Crystal record: GaAl7N4As4 (R3m)

GaAl7N4As4 was modelled from GaAl7N4P4 (R3m; itself made from AlN by substitution) by replacing P by As.

Method
Our DFT code relaxed the cell in r2SCAN, with our DFT code's soft PAW datasets, plane waves to 500 eV, Gaussian smearing of 0.1 eV. A copy was also relaxed with the hybrid HSE06 (our DFT code) and PBEsol (our DFT code).

Computing times, on virtual CPUs of a shared AMD EPYC server
Method | k-points | One run
r2SCAN (our DFT code) | 11×11×11 | 4 min on 2 CPUs
r2SCAN (VASP) | 11×11×11 | not given
PBEsol (our DFT code) | 11×11×11 | 2.5 min on 2 CPUs
r2SCAN+D3(BJ)-ATM (our DFT code) | 11×11×11 | 2.8 min on 2 CPUs
HSE12s+SOC (our DFT code) | 6×6×6 | 6.2 min on 16 CPUs
HSE06 (our DFT code) | 10×10×10 | 3 min on 16 CPUs
One run is the wall time to compute the 16-atom cell from scratch, at fixed geometry with those k-points, plus any analysis of its bands, orbitals and charges, which differs between methods.

HSE06 tends to make a metal's bands too wide and its moments too large, so a GGA is often nearer to measurement. The density of states is a broadened average over interpolated bands, and can be 20% or more from the value at the Fermi level itself.

Structure
data_GaAl7N4As4
_symmetry_space_group_name_H-M 'R3m'
_symmetry_Int_Tables_number 160
_cell_length_a 3.536
_cell_length_b 3.536
_cell_length_c 71.216
_cell_angle_alpha 90
_cell_angle_beta 90
_cell_angle_gamma 120
loop_
_atom_site_label
_atom_site_fract_x
_atom_site_fract_y
_atom_site_fract_z
N1 0 0 0.6637
N2 0 0 0.5316
N3 0 0 0.3981
N4 0 0 0.0309
Al1 0 0 0.0045
Al2 0 0 0.6373
Al3 0 0 0.2545
Al4 0 0 0.8717
Al5 0 0 0.1212
Al6 0 0 0.7387
Al7 0 0 0.3717
As1 0 0 0.2883
As2 0 0 0.9058
As3 0 0 0.1553
As4 0 0 0.7727
Ga1 0 0 0.5041

Properties
Formation energy (eV/atom): r2SCAN gives −0.596, HSE06 gives −0.525, PBEsol gives −0.478
Volume per atom (Å³): r2SCAN gives 16.07, HSE06 gives 16.03, PBEsol gives 15.90
Density of states within 0.4 eV of E_F (states/eV per atom): r2SCAN gives 0.08, HSE06 gives 0.06, PBEsol gives 0.15

It has no band gap in r2SCAN. It has none in HSE06 either.

Stability
At 0 K, the machine-learned potential PET-OMAD-S finds no imaginary vibration in a supercell of 64 atoms.